Relaxed structures: InSe

In InSe, every In atom was replaced by Al or Ga. Each began in the structure of InSe, and the atoms and the lattice relaxed within its symmetry.

GaSe (C2/m), relaxed in optB86b-vdW (VASP):
{"group": "C2/m", "cell": {"a": 10.299, "b": 3.817, "c": 5.242, "beta": 106.75}, "sites": [["Ga", "4i", 0.1097, 0, 0.4496], ["Se", "4i", 0.1658, 0.5, 0.192]]}
